Relaxed structures: Ga6PAs4Sb

One point defect at a time was put into Ga6PAs4Sb: Ga vacancy (site 1 of 6); As-on-Ga antisite (site 6 of 6). The perfect cell has 36 atoms. Its lattice was held, and the atoms relaxed.

Ga6PAs4Sb (Cm), relaxed in LDA (CP2K):
{"group": "Cm", "cell": {"a": 14.855, "b": 3.989, "c": 9.539, "beta": 105.99}, "sites": [["As", "2a", 0.0991, 0.5, 0.071], ["As", "2a", 0.1562, 0.5, 0.6797], ["As", "2a", 0.263, 0, 0.3973], ["As", "2a", 0.4859, 0.5, 0.3421], ["Ga", "2a", 0.0609, 0, 0.6059], ["Ga", "2a", 0.1115, 0, 0.2202], ["Ga", "2a", 0.2253, 0.5, 0.9471], ["Ga", "2a", 0.2734, 0.5, 0.546], ["Ga", "2a", 0.3871, 0, 0.273], ["Ga", "2a", 0.4413, 0, 0.9082], ["P", "2a", 0.317, 0, 0.0183], ["Sb", "2a", 0.4314, 0.5, 0.7392]]}

A neutral Ga vacancy (site 1 of 6) in Ga6PAs4Sb (Cm), 36-atom cell, relaxed in r2SCAN (our DFT code):
35
Lattice="-7.4965 -6.039 0.0069 -7.4965 6.039 0.0069 2.6438 0 -9.2517" pbc="T T T"
Ga -0.862 -1.992 -8.756
Ga -8.351 0 -8.825
Ga -0.862 1.992 -8.756
Ga -4.233 0 -8.472
Ga -4.14 -4.093 -8.305
Ga -4.14 4.093 -8.305
Sb -4.563 -1.971 -6.807
Sb -4.563 1.971 -6.807
Sb -11.441 0 -6.415
As -8.347 0 -6.364
As -8.008 -4.097 -6.274
As -8.008 4.097 -6.274
Ga -6.965 -1.965 -5.642
Ga -6.965 1.965 -5.642
Ga 0.868 0 -5.512
Ga -2.664 -2.001 -4.996
Ga -2.664 2.001 -4.996
As -10.436 -1.923 -3.81
As -10.436 1.923 -3.81
As -2.905 0 -3.623
As -6.445 -2.004 -3.208
As -6.445 2.004 -3.208
As -13.85 0 -3.068
Ga -5.051 -3.963 -2.569
Ga -5.143 0 -2.552
Ga -5.051 3.963 -2.569
Ga -8.659 -2.03 -2.101
Ga -8.659 2.03 -2.101
Ga -1.086 0 -1.999
As -8.803 0 -0.722
As -8.753 -4.043 -0.588
As -8.753 4.043 -0.588
P -12.187 -2.046 -0.19
P -4.718 0 -0.196
P -12.187 2.046 -0.19

A neutral Ga vacancy (site 1 of 6) in Ga6PAs4Sb (Cm), 36-atom cell, relaxed in PBEsol (our DFT code):
35
Lattice="-7.4765 -6.0257 0.0079 -7.4765 6.0257 0.0079 2.638 0 -9.2411" pbc="T T T"
Ga -8.321 0 -8.772
Ga -0.868 -1.997 -8.739
Ga -0.868 1.997 -8.739
Ga -4.208 0 -8.473
Ga -4.138 -4.113 -8.297
Ga -4.138 4.113 -8.297
Sb -4.54 -1.976 -6.804
Sb -4.54 1.976 -6.804
As -7.984 -4.082 -6.265
Sb -11.418 0 -6.341
As -8.33 0 -6.304
As -7.984 4.082 -6.265
Ga -6.93 -1.952 -5.637
Ga -6.93 1.952 -5.637
Ga 0.875 0 -5.531
Ga -2.652 -2.017 -4.987
Ga -2.652 2.017 -4.987
As -10.409 -1.859 -3.841
As -10.409 1.859 -3.841
As -2.902 0 -3.63
As -6.417 -2.008 -3.203
As -6.417 2.008 -3.203
As -13.83 0 -3.071
Ga -5.033 -3.973 -2.565
Ga -5.033 3.973 -2.565
Ga -5.131 0 -2.55
Ga -8.638 -2.02 -2.109
Ga -8.638 2.02 -2.109
Ga -1.097 0 -1.996
As -8.782 0 -0.715
As -8.741 -4.025 -0.591
As -8.741 4.025 -0.591
P -12.154 -2.028 -0.184
P -4.694 0 -0.199
P -12.154 2.028 -0.184

A neutral Ga vacancy (site 1 of 6) in Ga6PAs4Sb (Cm), 36-atom cell, relaxed in r2SCAN+rVV10 (our DFT code):
35
Lattice="-7.4719 -6.0111 0.0065 -7.4719 6.0111 0.0065 2.6348 0 -9.2205" pbc="T T T"
Ga -8.323 0 -8.793
Ga -0.859 -1.984 -8.725
Ga -0.859 1.984 -8.725
Ga -4.216 0 -8.448
Ga -4.127 -4.081 -8.273
Ga -4.127 4.081 -8.273
Sb -4.55 -1.962 -6.783
Sb -4.55 1.962 -6.783
Sb -11.394 0 -6.371
As -7.981 -4.081 -6.254
As -8.329 0 -6.337
As -7.981 4.081 -6.254
Ga -6.945 -1.954 -5.624
Ga -6.945 1.954 -5.624
Ga 0.872 0 -5.496
Ga -2.654 -1.995 -4.979
Ga -2.654 1.995 -4.979
As -10.401 -1.896 -3.809
As -10.401 1.896 -3.809
As -2.897 0 -3.611
As -6.424 -1.996 -3.2
As -6.424 1.996 -3.2
As -13.809 0 -3.057
Ga -5.033 -3.948 -2.564
Ga -5.033 3.948 -2.564
Ga -5.127 0 -2.547
Ga -8.632 -2.02 -2.097
Ga -8.632 2.02 -2.097
Ga -1.085 0 -1.99
As -8.775 0 -0.718
As -8.725 -4.023 -0.583
As -8.725 4.023 -0.583
P -12.147 -2.036 -0.191
P -4.7 0 -0.198
P -12.147 2.036 -0.191

A neutral Ga vacancy (site 1 of 6) in Ga6PAs4Sb (Cm), 36-atom cell, relaxed in LDA (CP2K):
35
Lattice="-7.4277 -5.9838 0.0066 -7.4277 5.9838 0.0066 2.6194 0 -9.1724" pbc="T T T"
Ga -0.864 -1.985 -8.674
Ga -8.265 0 -8.702
Ga -0.864 1.985 -8.674
Ga -4.183 0 -8.403
Ga -4.118 -4.081 -8.232
Ga -4.118 4.081 -8.232
Sb -4.508 -1.964 -6.756
Sb -4.508 1.964 -6.756
Sb -11.364 0 -6.308
As -7.933 -4.05 -6.218
As -8.275 0 -6.249
As -7.933 4.05 -6.218
Ga -6.876 -1.936 -5.6
Ga -6.876 1.936 -5.6
Ga 0.869 0 -5.498
Ga -2.639 -2.008 -4.956
Ga -2.639 2.008 -4.956
As -10.342 -1.838 -3.816
As -10.342 1.838 -3.816
As -2.883 0 -3.608
As -6.372 -1.994 -3.181
As -6.372 1.994 -3.181
As -13.743 0 -3.055
Ga -5.002 -3.949 -2.543
Ga -5.094 0 -2.528
Ga -5.002 3.949 -2.543
Ga -8.578 -2.003 -2.097
Ga -8.578 2.003 -2.097
Ga -1.09 0 -1.984
As -8.722 0 -0.709
As -8.686 -3.997 -0.591
As -8.686 3.997 -0.591
P -12.078 -2.011 -0.18
P -4.665 0 -0.195
P -12.078 2.011 -0.18

A neutral As-on-Ga antisite (site 6 of 6) in Ga6PAs4Sb (Cm), 36-atom cell, relaxed in r2SCAN (our DFT code):
36
Lattice="-7.4965 -6.039 0.0069 -7.4965 6.039 0.0069 2.6438 0 -9.2517" pbc="T T T"
Ga -0.873 -1.967 -8.76
As -8.415 0 -8.763
Ga -0.873 1.967 -8.76
Ga -4.233 -3.985 -8.412
Ga -4.18 0 -8.375
Ga -4.233 3.985 -8.412
Sb -11.98 0 -6.863
Sb -4.514 -2.007 -6.81
Sb -4.514 2.007 -6.81
As -8.03 -4.039 -6.278
As -8.03 4.039 -6.278
As -8.016 0 -6.182
Ga -6.805 -2.03 -5.585
Ga 0.722 0 -5.603
Ga -6.805 2.03 -5.585
Ga -2.637 -2.008 -5.04
Ga -10.16 0 -5.027
Ga -2.637 2.008 -5.04
As -10.394 -2.016 -3.663
As -2.888 0 -3.664
As -10.394 2.016 -3.663
As -6.393 -2.009 -3.164
As -6.393 2.009 -3.164
As -13.86 0 -3.144
Ga -5.091 -3.998 -2.536
Ga -5.087 0 -2.522
Ga -5.091 3.998 -2.536
Ga -8.592 -2.026 -2.034
Ga -1.078 0 -2.039
Ga -8.592 2.026 -2.034
As -8.805 -4.03 -0.652
As -8.71 0 -0.669
As -8.805 4.03 -0.652
P -4.772 -3.858 -0.204
P -4.695 0 -0.166
P -4.772 3.858 -0.204

A neutral As-on-Ga antisite (site 6 of 6) in Ga6PAs4Sb (Cm), 36-atom cell, relaxed in PBEsol (our DFT code):
36
Lattice="-7.4765 -6.0257 0.0079 -7.4765 6.0257 0.0079 2.638 0 -9.2411" pbc="T T T"
Ga -0.868 -1.962 -8.747
As -8.401 0 -8.749
Ga -0.868 1.962 -8.747
Ga -4.213 -3.977 -8.407
Ga -4.167 0 -8.366
Ga -4.213 3.977 -8.407
Sb -11.944 0 -6.857
Sb -4.501 -2.004 -6.804
Sb -4.501 2.004 -6.804
As -8.007 -4.031 -6.272
As -8.007 4.031 -6.272
As -7.992 0 -6.18
Ga -6.786 -2.027 -5.574
Ga 0.724 0 -5.599
Ga -6.786 2.027 -5.574
Ga -2.63 -2.003 -5.034
Ga -10.131 0 -5.02
Ga -2.63 2.003 -5.034
As -10.368 -2.013 -3.661
As -2.885 0 -3.66
As -10.368 2.013 -3.661
As -6.379 -2.004 -3.154
As -6.379 2.004 -3.154
As -13.824 0 -3.14
Ga -5.078 -3.992 -2.532
Ga -5.075 0 -2.515
Ga -5.078 3.992 -2.532
Ga -8.575 -2.021 -2.027
Ga -1.077 0 -2.038
Ga -8.575 2.021 -2.027
As -8.7 0 -0.66
As -8.781 -4.023 -0.649
As -8.781 4.023 -0.649
P -4.746 -3.858 -0.203
P -4.681 0 -0.166
P -4.746 3.858 -0.203

A neutral As-on-Ga antisite (site 6 of 6) in Ga6PAs4Sb (Cm), 36-atom cell, relaxed in r2SCAN+rVV10 (our DFT code):
36
Lattice="-7.4719 -6.0111 0.0065 -7.4719 6.0111 0.0065 2.6348 0 -9.2205" pbc="T T T"
Ga -0.868 -1.959 -8.729
As -8.389 0 -8.733
Ga -0.868 1.959 -8.729
Ga -4.218 -3.967 -8.386
Ga -4.218 3.967 -8.386
Ga -4.163 0 -8.348
Sb -4.501 -1.998 -6.786
Sb -11.941 0 -6.838
Sb -4.501 1.998 -6.786
As -8.005 -4.019 -6.259
As -8.005 4.019 -6.259
As -7.99 0 -6.161
Ga -6.783 -2.022 -5.565
Ga 0.719 0 -5.585
Ga -6.783 2.022 -5.565
Ga -2.628 -2 -5.023
Ga -10.126 0 -5.009
Ga -2.628 2 -5.023
As -10.36 -2.007 -3.65
As -2.881 0 -3.651
As -10.36 2.007 -3.65
As -6.373 -2 -3.153
As -6.373 2 -3.153
As -13.818 0 -3.135
Ga -5.074 -3.982 -2.53
Ga -5.07 0 -2.515
Ga -5.074 3.982 -2.53
Ga -8.564 -2.017 -2.026
Ga -1.076 0 -2.033
Ga -8.564 2.017 -2.026
As -8.683 0 -0.664
As -8.777 -4.012 -0.649
As -8.777 4.012 -0.649
P -4.754 -3.841 -0.205
P -4.677 0 -0.167
P -4.754 3.841 -0.205

A neutral As-on-Ga antisite (site 6 of 6) in Ga6PAs4Sb (Cm), 36-atom cell, relaxed in LDA (CP2K):
36
Lattice="-7.4277 -5.9838 0.0066 -7.4277 5.9838 0.0066 2.6194 0 -9.1724" pbc="T T T"
Ga -0.867 -1.949 -8.685
As -8.345 0 -8.685
Ga -0.867 1.949 -8.685
Ga -4.192 -3.949 -8.338
Ga -4.142 0 -8.297
Ga -4.192 3.949 -8.338
Sb -4.47 -1.99 -6.752
Sb -11.866 0 -6.808
Sb -4.47 1.99 -6.752
As -7.955 -4.003 -6.228
As -7.955 4.003 -6.228
As -7.941 0 -6.134
Ga 0.722 0 -5.562
Ga -6.739 -2.013 -5.538
Ga -6.739 2.013 -5.538
Ga -2.614 -1.989 -4.998
Ga -10.069 0 -4.987
Ga -2.614 1.989 -4.998
As -10.299 -1.998 -3.634
As -2.867 0 -3.633
As -10.299 1.998 -3.634
As -6.336 -1.99 -3.134
As -13.734 0 -3.122
As -6.336 1.99 -3.134
Ga -5.045 -3.964 -2.514
Ga -5.044 0 -2.497
Ga -5.045 3.964 -2.514
Ga -8.516 -2.007 -2.014
Ga -1.069 0 -2.024
Ga -8.516 2.007 -2.014
As -8.638 0 -0.655
As -8.725 -3.995 -0.646
As -8.725 3.995 -0.646
P -4.722 -3.829 -0.202
P -4.653 0 -0.164
P -4.722 3.829 -0.202
